Relaxed structures: CdZn2SeTe2

A uniaxial stress strained CdZn2SeTe2 along [010]. Positive strain is tensile. Indices refer to the conventional cell of the ordered crystal (P2). The atoms and the rest of the lattice relaxed, so that the only stress is the imposed one.

CdZn2SeTe2 (P2), relaxed in PBEsol (our DFT code):
{"group": "P2", "cell": {"a": 4.128, "b": 9.6, "c": 4.278, "beta": 117.7}, "sites": [["Cd", "1c", 0.5, 0.3203, 0], ["Se", "1d", 0.5, 0.1521, 0.5], ["Te", "1b", 0, 0.5068, 0.5], ["Te", "1c", 0.5, 0.8407, 0], ["Zn", "1b", 0, 0.0037, 0.5], ["Zn", "1d", 0.5, 0.6764, 0.5]]}

CdZn2SeTe2 (P2), relaxed in SCAN+rVV10 (VASP):
{"group": "P2", "cell": {"a": 4.129, "b": 9.656, "c": 4.289, "beta": 117.75}, "sites": [["Cd", "1c", 0.5, 0.3213, 0], ["Se", "1d", 0.5, 0.1517, 0.5], ["Te", "1b", 0, 0.5077, 0.5], ["Te", "1c", 0.5, 0.84, 0], ["Zn", "1b", 0, 0.0028, 0.5], ["Zn", "1d", 0.5, 0.6764, 0.5]]}

CdZn2SeTe2 (P2), relaxed in LDA (CP2K):
{"group": "P2", "cell": {"a": 4.102, "b": 9.549, "c": 4.253, "beta": 117.68}, "sites": [["Cd", "1c", 0.5, 0.3199, 0], ["Se", "1d", 0.5, 0.1516, 0.5], ["Te", "1b", 0, 0.507, 0.5], ["Te", "1c", 0.5, 0.8409, 0], ["Zn", "1b", 0, 0.0039, 0.5], ["Zn", "1d", 0.5, 0.6766, 0.5]]}

CdZn2SeTe2 (P2), -1.2% uniaxial strain along [010], relaxed in HSE06 (our DFT code):
{"group": "P2", "cell": {"a": 4.191, "b": 9.639, "c": 4.339, "beta": 117.71}, "sites": [["Cd", "1c", 0.5, 0.3207, 0], ["Se", "1d", 0.5, 0.1531, 0.5], ["Te", "1b", 0, 0.5059, 0.5], ["Te", "1c", 0.5, 0.8405, 0], ["Zn", "1b", 0, 0.004, 0.5], ["Zn", "1d", 0.5, 0.6757, 0.5]]}

CdZn2SeTe2 (P2), -1.2% uniaxial strain along [010], relaxed in PBEsol (our DFT code):
{"group": "P2", "cell": {"a": 4.142, "b": 9.485, "c": 4.299, "beta": 117.66}, "sites": [["Cd", "1c", 0.5, 0.3202, 0], ["Se", "1d", 0.5, 0.1522, 0.5], ["Te", "1b", 0, 0.5066, 0.5], ["Te", "1c", 0.5, 0.8408, 0], ["Zn", "1b", 0, 0.0036, 0.5], ["Zn", "1d", 0.5, 0.6766, 0.5]]}

CdZn2SeTe2 (P2), -1.2% uniaxial strain along [010], relaxed in r2SCAN (our DFT code):
{"group": "P2", "cell": {"a": 4.171, "b": 9.638, "c": 4.333, "beta": 117.7}, "sites": [["Cd", "1c", 0.5, 0.3203, 0], ["Se", "1d", 0.5, 0.1523, 0.5], ["Te", "1b", 0, 0.5068, 0.5], ["Te", "1c", 0.5, 0.8405, 0], ["Zn", "1b", 0, 0.0037, 0.5], ["Zn", "1d", 0.5, 0.6764, 0.5]]}

CdZn2SeTe2 (P2), -1.2% uniaxial strain along [010], relaxed in SCAN+rVV10 (VASP):
{"group": "P2", "cell": {"a": 4.149, "b": 9.539, "c": 4.305, "beta": 117.81}, "sites": [["Cd", "1c", 0.5, 0.3208, 0], ["Se", "1d", 0.5, 0.1517, 0.5], ["Te", "1b", 0, 0.5069, 0.5], ["Te", "1c", 0.5, 0.84, 0], ["Zn", "1b", 0, 0.0048, 0.5], ["Zn", "1d", 0.5, 0.6758, 0.5]]}

CdZn2SeTe2 (P2), -1.2% uniaxial strain along [010], relaxed in LDA (CP2K):
{"group": "P2", "cell": {"a": 4.117, "b": 9.434, "c": 4.274, "beta": 117.64}, "sites": [["Cd", "1c", 0.5, 0.3198, 0], ["Se", "1d", 0.5, 0.1517, 0.5], ["Te", "1b", 0, 0.5068, 0.5], ["Te", "1c", 0.5, 0.841, 0], ["Zn", "1b", 0, 0.0039, 0.5], ["Zn", "1d", 0.5, 0.6768, 0.5]]}

CdZn2SeTe2 (P2), +1.2% uniaxial strain along [010], relaxed in HSE06 (our DFT code):
{"group": "P2", "cell": {"a": 4.164, "b": 9.873, "c": 4.3, "beta": 117.82}, "sites": [["Cd", "1c", 0.5, 0.3209, 0], ["Se", "1d", 0.5, 0.1529, 0.5], ["Te", "1b", 0, 0.5063, 0.5], ["Te", "1c", 0.5, 0.8403, 0], ["Zn", "1b", 0, 0.0042, 0.5], ["Zn", "1d", 0.5, 0.6754, 0.5]]}

CdZn2SeTe2 (P2), +1.2% uniaxial strain along [010], relaxed in PBEsol (our DFT code):
{"group": "P2", "cell": {"a": 4.114, "b": 9.715, "c": 4.257, "beta": 117.75}, "sites": [["Cd", "1c", 0.5, 0.3205, 0], ["Se", "1d", 0.5, 0.152, 0.5], ["Te", "1b", 0, 0.507, 0.5], ["Te", "1c", 0.5, 0.8406, 0], ["Zn", "1b", 0, 0.0038, 0.5], ["Zn", "1d", 0.5, 0.6762, 0.5]]}

CdZn2SeTe2 (P2), +1.2% uniaxial strain along [010], relaxed in r2SCAN (our DFT code):
{"group": "P2", "cell": {"a": 4.145, "b": 9.872, "c": 4.294, "beta": 117.82}, "sites": [["Cd", "1c", 0.5, 0.3205, 0], ["Se", "1d", 0.5, 0.1521, 0.5], ["Te", "1b", 0, 0.5072, 0.5], ["Te", "1c", 0.5, 0.8403, 0], ["Zn", "1b", 0, 0.0038, 0.5], ["Zn", "1d", 0.5, 0.676, 0.5]]}

CdZn2SeTe2 (P2), +1.2% uniaxial strain along [010], relaxed in SCAN+rVV10 (VASP):
{"group": "P2", "cell": {"a": 4.119, "b": 9.771, "c": 4.27, "beta": 117.77}, "sites": [["Cd", "1c", 0.5, 0.3212, 0], ["Se", "1d", 0.5, 0.1517, 0.5], ["Te", "1b", 0, 0.5075, 0.5], ["Te", "1c", 0.5, 0.84, 0], ["Zn", "1b", 0, 0.0037, 0.5], ["Zn", "1d", 0.5, 0.6758, 0.5]]}

CdZn2SeTe2 (P2), +1.2% uniaxial strain along [010], relaxed in LDA (CP2K):
{"group": "P2", "cell": {"a": 4.088, "b": 9.664, "c": 4.232, "beta": 117.73}, "sites": [["Cd", "1c", 0.5, 0.3201, 0], ["Se", "1d", 0.5, 0.1515, 0.5], ["Te", "1b", 0, 0.5072, 0.5], ["Te", "1c", 0.5, 0.8408, 0], ["Zn", "1b", 0, 0.004, 0.5], ["Zn", "1d", 0.5, 0.6764, 0.5]]}

CdZn2SeTe2 (P2), +2.4% uniaxial strain along [010], relaxed in HSE06 (our DFT code):
{"group": "P2", "cell": {"a": 4.152, "b": 9.99, "c": 4.281, "beta": 117.88}, "sites": [["Cd", "1c", 0.5, 0.321, 0], ["Se", "1d", 0.5, 0.1528, 0.5], ["Te", "1b", 0, 0.5065, 0.5], ["Te", "1c", 0.5, 0.8403, 0], ["Zn", "1b", 0, 0.0043, 0.5], ["Zn", "1d", 0.5, 0.6753, 0.5]]}

CdZn2SeTe2 (P2), +2.4% uniaxial strain along [010], relaxed in PBEsol (our DFT code):
{"group": "P2", "cell": {"a": 4.101, "b": 9.83, "c": 4.238, "beta": 117.81}, "sites": [["Cd", "1c", 0.5, 0.3206, 0], ["Se", "1d", 0.5, 0.1519, 0.5], ["Te", "1b", 0, 0.5071, 0.5], ["Te", "1c", 0.5, 0.8405, 0], ["Zn", "1b", 0, 0.0039, 0.5], ["Zn", "1d", 0.5, 0.676, 0.5]]}

CdZn2SeTe2 (P2), +2.4% uniaxial strain along [010], relaxed in r2SCAN (our DFT code):
{"group": "P2", "cell": {"a": 4.133, "b": 9.989, "c": 4.275, "beta": 117.88}, "sites": [["Cd", "1c", 0.5, 0.3206, 0], ["Se", "1d", 0.5, 0.1519, 0.5], ["Te", "1b", 0, 0.5074, 0.5], ["Te", "1c", 0.5, 0.8403, 0], ["Zn", "1b", 0, 0.0039, 0.5], ["Zn", "1d", 0.5, 0.6759, 0.5]]}

CdZn2SeTe2 (P2), +2.4% uniaxial strain along [010], relaxed in SCAN+rVV10 (VASP):
{"group": "P2", "cell": {"a": 4.108, "b": 9.887, "c": 4.252, "beta": 117.78}, "sites": [["Cd", "1c", 0.5, 0.321, 0], ["Se", "1d", 0.5, 0.1516, 0.5], ["Te", "1b", 0, 0.5076, 0.5], ["Te", "1c", 0.5, 0.84, 0], ["Zn", "1b", 0, 0.0044, 0.5], ["Zn", "1d", 0.5, 0.6753, 0.5]]}

CdZn2SeTe2 (P2), +2.4% uniaxial strain along [010], relaxed in LDA (CP2K):
{"group": "P2", "cell": {"a": 4.075, "b": 9.778, "c": 4.213, "beta": 117.78}, "sites": [["Cd", "1c", 0.5, 0.3202, 0], ["Se", "1d", 0.5, 0.1514, 0.5], ["Te", "1b", 0, 0.5074, 0.5], ["Te", "1c", 0.5, 0.8407, 0], ["Zn", "1b", 0, 0.0041, 0.5], ["Zn", "1d", 0.5, 0.6762, 0.5]]}

CdZn2SeTe2 (P2), +2.4% uniaxial strain along [010], other dimensions held, relaxed in HSE06 (our DFT code):
{"group": "P2", "cell": {"a": 4.177, "b": 9.99, "c": 4.319, "beta": 117.77}, "sites": [["Cd", "1c", 0.5, 0.321, 0], ["Se", "1d", 0.5, 0.153, 0.5], ["Te", "1b", 0, 0.5062, 0.5], ["Te", "1c", 0.5, 0.8402, 0], ["Zn", "1b", 0, 0.0042, 0.5], ["Zn", "1d", 0.5, 0.6753, 0.5]]}

CdZn2SeTe2 (P2), +2.4% uniaxial strain along [010], other dimensions held, relaxed in PBEsol (our DFT code):
{"group": "P2", "cell": {"a": 4.128, "b": 9.83, "c": 4.278, "beta": 117.7}, "sites": [["Cd", "1c", 0.5, 0.3206, 0], ["Se", "1d", 0.5, 0.1521, 0.5], ["Te", "1b", 0, 0.507, 0.5], ["Te", "1c", 0.5, 0.8405, 0], ["Zn", "1b", 0, 0.0038, 0.5], ["Zn", "1d", 0.5, 0.6761, 0.5]]}

CdZn2SeTe2 (P2), +2.4% uniaxial strain along [010], other dimensions held, relaxed in r2SCAN (our DFT code):
{"group": "P2", "cell": {"a": 4.158, "b": 9.989, "c": 4.313, "beta": 117.76}, "sites": [["Cd", "1c", 0.5, 0.3207, 0], ["Se", "1d", 0.5, 0.1521, 0.5], ["Te", "1b", 0, 0.5072, 0.5], ["Te", "1c", 0.5, 0.8403, 0], ["Zn", "1b", 0, 0.0038, 0.5], ["Zn", "1d", 0.5, 0.6759, 0.5]]}

CdZn2SeTe2 (P2), +2.4% uniaxial strain along [010], other dimensions held, relaxed in SCAN+rVV10 (VASP):
{"group": "P2", "cell": {"a": 4.129, "b": 9.887, "c": 4.289, "beta": 117.76}, "sites": [["Cd", "1c", 0.5, 0.3212, 0], ["Se", "1d", 0.5, 0.1515, 0.5], ["Te", "1b", 0, 0.508, 0.5], ["Te", "1c", 0.5, 0.8399, 0], ["Zn", "1b", 0, 0.0029, 0.5], ["Zn", "1d", 0.5, 0.6765, 0.5]]}

CdZn2SeTe2 (P2), +2.4% uniaxial strain along [010], other dimensions held, relaxed in LDA (CP2K):
{"group": "P2", "cell": {"a": 4.102, "b": 9.778, "c": 4.253, "beta": 117.68}, "sites": [["Cd", "1c", 0.5, 0.3202, 0], ["Se", "1d", 0.5, 0.1516, 0.5], ["Te", "1b", 0, 0.5072, 0.5], ["Te", "1c", 0.5, 0.8407, 0], ["Zn", "1b", 0, 0.004, 0.5], ["Zn", "1d", 0.5, 0.6763, 0.5]]}
